Relaxed structures: Si3CGe2

One point defect at a time was put into Si3CGe2: C vacancy; C interstitial. The perfect cell has 30 atoms. Its lattice was held, and the atoms relaxed.

Si3CGe2 (Imm2), relaxed in r2SCAN (VASP):
{"group": "Imm2", "cell": {"a": 3.608, "b": 10.925, "c": 5.155}, "sites": [["C", "2a", 0, 0, 0.7538], ["Ge", "4d", 0, 0.3365, 0.7526], ["Si", "2b", 0, 0.5, 0.0586], ["Si", "4d", 0, 0.1427, 0.9664]]}

A neutral C vacancy in Si3CGe2 (Imm2), 30-atom cell, relaxed in r2SCAN (VASP):
29
Lattice="-5.4115 -5.4623 2.5773 -5.4115 5.4623 2.5773 -7.2153 0 -5.1546" pbc="T T T"
C -7.25 -0.047 -3.902
Si -9.026 0.002 -2.884
Si -5.506 -0.032 -2.907
Si -12.608 -3.971 -2.456
Si -12.641 3.841 -2.404
Ge -12.679 -1.819 -1.367
Ge -8.978 1.82 -1.355
Ge -5.38 1.845 -1.391
Ge -5.437 -1.866 -1.336
Ge -9.163 -1.679 -1.144
Ge -12.465 1.734 -1.14
Si -14.558 -1.545 0.053
Si -7.126 1.564 0.124
Si -3.567 1.576 0.088
Si -7.213 -1.57 0.188
Si -3.681 -1.541 0.22
Si -14.392 1.623 0.297
Si -11.149 -1.325 0.371
Si -10.486 1.307 0.401
Ge -7.16 -3.783 1.145
C -14.615 -0.039 1.238
C -7.021 0.024 1.252
C -3.578 0.054 1.26
Ge -7.299 3.608 1.321
Si -12.882 -0.209 2.155
Si -8.755 0.2 2.153
Si -5.322 0.028 2.287
Ge -9.123 -1.705 3.675
Ge -8.911 1.826 3.897

A neutral C vacancy in Si3CGe2 (Imm2), 30-atom cell, relaxed in PBEsol (GPAW):
29
Lattice="-5.3992 -5.4705 2.5825 -5.3992 5.4705 2.5825 -7.1989 0 -5.165" pbc="T T T"
C -7.248 -0.054 -3.905
Si -9.008 -0.01 -2.909
Si -5.512 -0.031 -2.924
Si -12.572 -3.988 -2.452
Si -12.619 3.842 -2.402
Ge -5.434 -1.912 -1.378
Ge -12.637 -1.814 -1.372
Ge -8.972 1.819 -1.375
Ge -5.365 1.885 -1.429
Ge -9.172 -1.67 -1.125
Ge -12.398 1.738 -1.13
Si -14.543 -1.534 0.048
Si -7.104 1.561 0.122
Si -3.557 1.575 0.082
Si -7.188 -1.566 0.193
Si -3.709 -1.542 0.24
Si -14.334 1.633 0.336
Si -11.17 -1.24 0.433
Si -10.41 1.22 0.451
Ge -7.135 -3.799 1.122
C -14.606 -0.039 1.244
C -6.969 0.022 1.253
C -3.565 0.061 1.264
Ge -7.31 3.604 1.331
Si -12.873 -0.232 2.144
Si -8.705 0.221 2.135
Si -5.289 0.04 2.283
Ge -9.122 -1.692 3.646
Ge -8.861 1.827 3.914

A neutral C interstitial in Si3CGe2 (Imm2), 30-atom cell, relaxed in r2SCAN (VASP):
31
Lattice="-5.4115 -5.4623 2.5773 -5.4115 5.4623 2.5773 -7.2153 0 -5.1546" pbc="T T T"
C -7.279 -0.021 -3.902
Si -5.524 -0.015 -2.954
Si -9.027 0.004 -2.857
Si -12.652 -3.968 -2.483
Si -12.666 3.879 -2.424
Ge -12.674 -1.854 -1.376
Ge -5.428 -1.626 -1.27
Ge -5.374 1.624 -1.301
Ge -8.943 1.825 -1.319
Ge -9.063 -1.731 -1.203
Ge -12.557 1.779 -1.217
Si -14.492 -1.566 0.099
Si -10.954 -1.82 0.2
Si -7.202 -1.529 0.209
Si -3.623 -1.548 0.211
Si -3.559 1.548 0.155
Si -14.423 1.614 0.225
Si -7.146 1.564 0.183
Si -10.688 1.819 0.235
Ge -7.221 -3.71 1.187
C -14.64 -0.018 1.215
C -11.39 -0.418 1.299
C -7.003 0.027 1.313
C -3.543 0.017 1.299
C -10.264 0.417 1.339
Ge -7.274 3.684 1.27
Si -12.98 -0.039 2.208
Si -8.684 0.037 2.267
Si -5.277 0.013 2.31
Ge -9.072 -1.782 3.785
Ge -8.97 1.794 3.871

A neutral C interstitial in Si3CGe2 (Imm2), 30-atom cell, relaxed in PBEsol (GPAW):
31
Lattice="-5.3992 -5.4705 2.5825 -5.3992 5.4705 2.5825 -7.1989 0 -5.165" pbc="T T T"
C -7.274 -0.026 -3.905
Si -5.523 -0.018 -2.983
Si -9.001 0.005 -2.873
Si -12.624 -3.99 -2.49
Si -12.649 3.878 -2.413
Ge -12.657 -1.867 -1.4
Ge -5.423 -1.618 -1.277
Ge -5.349 1.617 -1.312
Ge -8.91 1.83 -1.331
Ge -9.049 -1.721 -1.202
Ge -12.521 1.772 -1.215
Si -14.466 -1.562 0.099
Si -10.946 -1.817 0.2
Si -7.191 -1.515 0.225
Si -3.62 -1.545 0.224
Si -3.536 1.542 0.164
Si -14.383 1.621 0.246
Si -7.121 1.564 0.194
Si -10.651 1.811 0.248
Ge -7.2 -3.712 1.172
C -14.623 -0.018 1.213
C -11.377 -0.403 1.293
C -6.969 0.033 1.327
C -3.526 0.017 1.311
Ge -7.265 3.697 1.262
C -10.227 0.405 1.351
Si -12.967 -0.03 2.201
Si -8.649 0.03 2.277
Si -5.252 0.014 2.307
Ge -9.068 -1.789 3.787
Ge -8.939 1.794 3.877
